Relaxed structures: SrBi2O4

In SrBi2O4, one Sr atom in 4 was replaced by Na, Ca or Lu. All runs used one cell of 28 atoms, in which the atoms and the lattice relaxed.

Na substituting for Sr in SrBi2O4 (C2/m), 1 in 4, spin-polarized, relaxed in r2SCAN+D3(BJ):
28
Lattice="-0.3849 -4.3512 5.802 0.3861 -4.3495 -5.7998 9.5399 2.1731 0.317" pbc="T T T"
O 2.547 -4.363 -4.67
Bi 7.834 -2.189 -4.392
O 3.251 -1.638 -2.978
O 6.475 -4.359 -2.276
Sr 5.157 -2.295 -1.406
Bi 8.247 -4.357 -1.292
Bi 8.189 0 -1.307
Bi 1.898 -4.356 -1.07
O 3.898 -4.326 -0.777
O 4.228 -0.008 -0.751
O 7.838 -2.17 -0.743
O 2.071 -6.515 -0.381
O 1.939 -2.183 -0.423
O 7.635 -4.356 0.747
O 7.721 -0.001 0.743
O 1.186 -4.359 0.949
O 5.47 -6.522 1.117
O 5.484 -2.187 1.101
Bi 7.475 -2.168 1.408
Na 4.702 -0.017 1.481
Bi 1.351 -6.622 1.583
Sr 4.375 -4.34 1.632
Bi 1.322 -2.076 1.582
O 2.863 -2.7 2.803
O 5.958 -4.344 3.591
Sr 4.737 -2.049 4.401
Bi 1.872 -4.351 4.523
O 7.468 -2.186 5.074

Na substituting for Sr in SrBi2O4 (C2/m), 1 in 4, spin-polarized, relaxed in rVV10:
28
Lattice="-0.3841 -4.417 5.906 0.3919 -4.4201 -5.907 9.559 2.2 0.3208" pbc="T T T"
O 2.565 -4.436 -4.637
Bi 7.869 -2.229 -4.476
O 6.461 -4.423 -2.313
Bi 8.298 -4.437 -1.352
Sr 5.17 -2.328 -1.421
Bi 8.267 0.006 -1.35
Bi 1.845 -4.427 -1.062
O 3.888 -4.398 -0.758
O 7.902 -2.208 -0.786
O 4.244 -0.009 -0.758
O 1.962 -6.644 -0.408
O 1.831 -2.195 -0.445
O 7.808 -4.434 0.776
O 7.871 0.001 0.772
O 1.071 -4.429 0.99
O 5.47 -6.621 1.11
O 5.514 -2.236 1.091
Bi 7.552 -2.209 1.422
Na 4.688 -0.031 1.497
Bi 1.319 -6.764 1.623
Bi 1.285 -2.079 1.623
Sr 4.412 -4.404 1.66
O 2.869 -6.039 2.882
O 2.865 -2.789 2.864
O 6.005 -4.425 3.619
Bi 1.896 -4.421 4.5
Sr 4.743 -2.086 4.487
O 7.489 -2.221 5.142

Na substituting for Sr in SrBi2O4 (C2/m), 1 in 4, spin-polarized, relaxed in r2SCAN+D3(BJ)-ATM:
28
Lattice="-0.3894 -4.3557 5.8166 0.3898 -4.3531 -5.8137 9.5797 2.176 0.3134" pbc="T T T"
O 2.563 -4.366 -4.693
Bi 7.864 -2.189 -4.411
O 3.272 -1.642 -2.988
O 6.494 -4.364 -2.278
Sr 5.175 -2.3 -1.41
Bi 8.269 -4.36 -1.297
Bi 8.209 0 -1.311
Bi 1.914 -4.36 -1.071
O 3.915 -4.328 -0.773
O 4.248 -0.008 -0.752
O 7.861 -2.173 -0.749
O 2.086 -6.52 -0.383
O 1.95 -2.185 -0.426
O 7.664 -4.361 0.745
O 7.741 0 0.739
O 1.206 -4.362 0.95
O 5.493 -6.524 1.114
O 5.508 -2.192 1.097
Bi 7.499 -2.171 1.402
Na 4.73 -0.017 1.481
Bi 1.367 -6.623 1.584
Sr 4.391 -4.343 1.638
Bi 1.338 -2.081 1.584
O 2.882 -2.696 2.805
O 5.971 -4.348 3.602
Sr 4.749 -2.049 4.413
Bi 1.883 -4.358 4.546
O 7.489 -2.188 5.083

Ca substituting for Sr in SrBi2O4 (C2/m), 1 in 4, relaxed in r2SCAN+D3(BJ):
28
Lattice="-0.5226 -4.3048 5.9745 0.5183 -4.3046 -5.9746 9.6168 2.1568 0.1147" pbc="T T T"
O 2.031 -4.3 -4.946
Bi 8.111 -2.163 -4.764
Ca 4.982 -4.305 -4.39
O 3.704 -2.278 -3.465
O 6.45 -4.299 -2.519
Bi 8.245 -4.306 -1.554
Bi 8.315 0.004 -1.558
Sr 5.217 -2.148 -1.496
Bi 2.052 -4.3 -1.084
O 7.935 -2.143 -0.937
O 4.045 -4.301 -0.821
O 3.977 0.002 -0.733
O 1.786 -6.448 -0.418
O 1.796 -2.156 -0.411
O 7.609 -4.302 0.496
O 7.911 -0.001 0.546
O 5.593 -6.559 0.971
O 5.604 -2.047 0.966
O 1.785 -4.304 1.08
Bi 7.594 -2.139 1.207
Sr 4.45 -4.3 1.584
Bi 1.338 -6.453 1.676
Bi 1.343 -2.148 1.687
O 3.203 -2.02 2.502
O 5.941 -4.307 3.56
Sr 4.695 -2.153 4.483
Bi 1.47 -4.304 4.91
O 7.395 -2.159 5.034

Ca substituting for Sr in SrBi2O4 (C2/m), 1 in 4, relaxed in r2SCAN+D3(BJ)-ATM:
28
Lattice="-0.5345 -4.308 6.0101 0.5321 -4.3085 -6.0105 9.6508 2.1565 0.0978" pbc="T T T"
O 2.111 -4.306 -4.965
Bi 8.144 -2.166 -4.822
Ca 5.012 -4.311 -4.428
O 3.744 -2.258 -3.501
O 6.459 -4.305 -2.536
Bi 8.259 -4.31 -1.581
Bi 8.332 0.003 -1.58
Sr 5.23 -2.151 -1.513
Bi 2.054 -4.305 -1.074
O 7.95 -2.146 -0.961
O 4.05 -4.307 -0.826
O 3.998 0.001 -0.74
O 1.789 -6.455 -0.416
O 1.802 -2.158 -0.406
O 7.622 -4.308 0.47
O 7.942 0.001 0.528
O 5.614 -6.571 0.957
O 5.624 -2.044 0.951
O 1.787 -4.308 1.083
Bi 7.616 -2.141 1.182
Sr 4.471 -4.303 1.582
Bi 1.36 -6.461 1.683
Bi 1.364 -2.151 1.694
O 3.228 -2.045 2.503
O 5.945 -4.31 3.574
Sr 4.695 -2.155 4.503
Bi 1.476 -4.309 4.953
O 7.401 -2.161 5.051

Lu substituting for Sr in SrBi2O4 (C2/m), 1 in 4, relaxed in r2SCAN+D3(BJ):
28
Lattice="-0.8294 -4.2564 6.1768 0.7274 -4.2492 -6.1807 9.6466 2.2387 -0.2892" pbc="T T T"
O 6.441 -2.393 -5.418
Bi 8.472 -2.107 -5.297
O 1.882 -4.161 -5.241
Lu 5.272 -4.198 -4.755
O 4.04 -2.435 -3.942
O 6.295 -4.198 -2.82
Bi 8.288 0.033 -1.961
Bi 8.144 -4.233 -1.933
Sr 5.198 -2.059 -1.722
O 7.864 -2.085 -1.36
Bi 1.95 -4.17 -1.125
O 3.965 -4.188 -1.023
O 3.834 0.057 -0.728
O 1.63 -6.29 -0.483
O 1.711 -2.055 -0.461
O 7.27 -4.217 0.197
O 8.224 0.022 0.253
O 5.734 -1.746 0.748
Bi 7.75 -2.067 0.879
O 1.94 -4.182 1.089
Sr 4.613 -4.155 1.321
Bi 1.299 -6.294 1.653
Bi 1.367 -2.054 1.663
O 3.323 -1.711 2.216
O 5.502 -4.209 3.571
Sr 4.404 -2.084 4.471
O 7.046 -2.117 4.866
Bi 0.995 -4.184 5.064

Lu substituting for Sr in SrBi2O4 (C2/m), 1 in 4, relaxed in rVV10:
28
Lattice="-0.7567 -4.3332 6.1981 0.6878 -4.355 -6.2188 9.6523 2.2485 -0.197" pbc="T T T"
O 6.384 -2.446 -5.418
O 1.738 -4.284 -5.232
Bi 8.469 -2.197 -5.234
Lu 5.23 -4.301 -4.734
O 3.99 -2.531 -3.896
O 6.363 -4.288 -2.84
Bi 8.232 -4.319 -1.879
Bi 8.346 0.01 -1.902
Sr 5.197 -2.125 -1.687
O 7.938 -2.15 -1.266
Bi 2.001 -4.285 -1.163
O 4.057 -4.326 -0.999
O 3.85 0.08 -0.702
O 1.485 -6.421 -0.537
O 1.698 -2.122 -0.529
O 7.408 -4.324 0.293
O 8.265 -0.003 0.381
O 5.683 -1.84 0.806
Bi 7.732 -2.133 0.979
O 1.967 -4.301 1.14
Sr 4.625 -4.35 1.367
Bi 1.283 -6.444 1.688
Bi 1.342 -2.125 1.688
O 3.302 -1.688 2.326
O 5.597 -4.329 3.603
Sr 4.504 -2.15 4.5
O 7.194 -2.162 4.923
Bi 1.043 -4.27 5.078

Lu substituting for Sr in SrBi2O4 (C2/m), 1 in 4, relaxed in r2SCAN+D3(BJ)-ATM:
28
Lattice="-0.8414 -4.2585 6.1995 0.7419 -4.2523 -6.2035 9.6782 2.2368 -0.3068" pbc="T T T"
O 6.478 -2.401 -5.452
O 1.905 -4.167 -5.261
Bi 8.51 -2.112 -5.337
Lu 5.305 -4.202 -4.783
O 4.072 -2.439 -3.97
O 6.316 -4.202 -2.84
Bi 8.306 0.031 -1.978
Bi 8.164 -4.236 -1.949
Sr 5.215 -2.063 -1.737
O 7.88 -2.087 -1.376
Bi 1.963 -4.175 -1.124
O 3.98 -4.193 -1.03
O 3.844 0.056 -0.732
O 1.633 -6.295 -0.482
O 1.719 -2.059 -0.464
O 7.289 -4.22 0.184
O 8.249 0.021 0.236
O 5.754 -1.745 0.737
Bi 7.771 -2.069 0.862
O 1.96 -4.187 1.089
Sr 4.635 -4.162 1.315
Bi 1.316 -6.3 1.654
Bi 1.383 -2.057 1.662
O 3.339 -1.71 2.213
O 5.506 -4.212 3.575
Sr 4.41 -2.086 4.478
O 7.051 -2.119 4.87
Bi 0.991 -4.187 5.088
